Relaxed structures: LiAg3O2

One point defect at a time was put into LiAg3O2: Li vacancy; Ag vacancy (8-fold site); Li-on-Ag antisite (8-fold site). The perfect cell has 24 atoms. Its lattice was held, and the atoms relaxed.

A neutral Ag vacancy (8-fold site) in LiAg3O2 (Ibam), 24-atom cell, spin-polarized, relaxed in PBE (VASP):
23
Lattice="3.0325 5.0024 -2.8666 -3.0325 5.0024 2.8666 6.0651 0 5.7332" pbc="T T T"
Ag 0 0 0
O 4.907 4.061 0.016
Ag 3.019 5.041 0
O 1.103 5.976 0.023
Ag 1.516 2.481 1.313
Ag -1.516 2.501 1.433
Ag 4.549 2.501 1.433
Li 6.087 5.022 1.447
Ag 1.476 7.53 1.441
Li -0.102 5.098 1.458
O 1.16 3.995 2.803
O 7.21 4.154 2.788
Ag 3.033 5.002 2.867
O -1.145 5.851 2.945
O 4.905 6.01 2.931
Ag 1.516 2.501 4.3
Ag 4.589 2.474 4.292
Li 6.167 4.906 4.275
Li -0.022 4.983 4.286
Ag 4.549 7.524 4.42
O 4.963 4.029 5.71
Ag 3.047 4.963 5.733
O 1.159 5.944 5.717

A neutral Li-on-Ag antisite (8-fold site) in LiAg3O2 (Ibam), 24-atom cell, relaxed in PBE (VASP):
24
Lattice="3.0325 5.0024 -2.8666 -3.0325 5.0024 2.8666 6.0651 0 5.7332" pbc="T T T"
Li 1.516 2.501 -1.433
Ag 0 0 0
Ag 3.036 5.059 0.011
O 1.086 5.989 0.033
Ag -1.516 2.501 1.433
Ag 1.5 2.55 1.373
Ag 4.549 2.501 1.433
Li -0.046 5.046 1.447
Ag 1.532 7.524 1.445
Li 6.113 4.957 1.48
O -1.193 6.124 2.718
O 4.155 0.936 2.869
O 1.092 4.046 2.86
Ag 3.033 5.002 2.867
O 4.973 5.958 2.873
O 1.91 9.069 2.864
O 7.258 3.881 3.016
Ag 1.516 2.501 4.3
Ag 4.533 2.481 4.288
Li -0.048 5.048 4.253
Li 6.111 4.959 4.286
Ag 4.565 7.455 4.36
O 4.98 4.015 5.7
Ag 3.029 4.945 5.722
